Computed properties of Ge4SSe3 (P21)

The starting structure is that of GeSe (Pnma), with 1/4 of the Se replaced by S in one ordered arrangement.

Method
rev-vdW-DF2: plane-wave DFT (VASP), gave the structure
HSE06@PBE: hybrid DFT (GPAW), at the rev-vdW-DF2 geometry
GLLB-SC: DFT with a model potential (GPAW), at the rev-vdW-DF2 geometry

Computing times, on virtual CPUs of a shared server
Method | k-points | One run
rev-vdW-DF2 (VASP) | 4×6×3 | not given
GLLB-SC (GPAW) | 4×6×3 | 4.8 min on 2 CPUs
HSE06@PBE (GPAW) | 2×3×2 | 1.9 min on 4 CPUs
One run is the wall time to compute the 16-atom cell from scratch, at fixed geometry with those k-points, plus any analysis of its bands, orbitals and charges, which differs between methods.

The formation energy's elemental references include the S8 molecule. In rev-vdW-DF2, the conduction edge lies off the points of symmetry and was only roughly located, which at times puts the electron mass 10% or more off. In rev-vdW-DF2, the valence edge lies off the points of symmetry and was only roughly located, which at times puts the hole mass 10% or more off.

Properties
Property | rev-vdW-DF2 | HSE06@PBE | GLLB-SC
Band gap (eV) | 0.76 | 1.25 | 1.42
Formation energy (eV/atom) | −0.284 | n/a | n/a
Volume per atom (Å³) | 22.80 | n/a | n/a
Harmonic-mean electron mass (m_e) | 0.236 | n/a | 0.266
Harmonic-mean hole mass (m_e) | 0.43 | n/a | 0.48

In rev-vdW-DF2 the gap is indirect; the valence edge is mainly Se p and Ge s; the conduction edge is mainly Ge p.

Structure
data_Ge4SSe3
_symmetry_space_group_name_H-M 'P21'
_symmetry_Int_Tables_number 4
_cell_length_a 7.672
_cell_length_b 4.37
_cell_length_c 11.536
_cell_angle_alpha 90
_cell_angle_beta 109.37
_cell_angle_gamma 90
loop_
_atom_site_label
_atom_site_fract_x
_atom_site_fract_y
_atom_site_fract_z
S1 0.4258 0.9933 0.0973
Ge1 0.0606 0.3883 0.3712
Ge2 0.1975 0.6261 0.1269
Ge3 0.3218 0.114 0.8767
Ge4 0.5608 0.388 0.371
Se1 0.1783 0.4914 0.606
Se2 0.9258 0.0066 0.1052
Se3 0.3227 0.9922 0.3941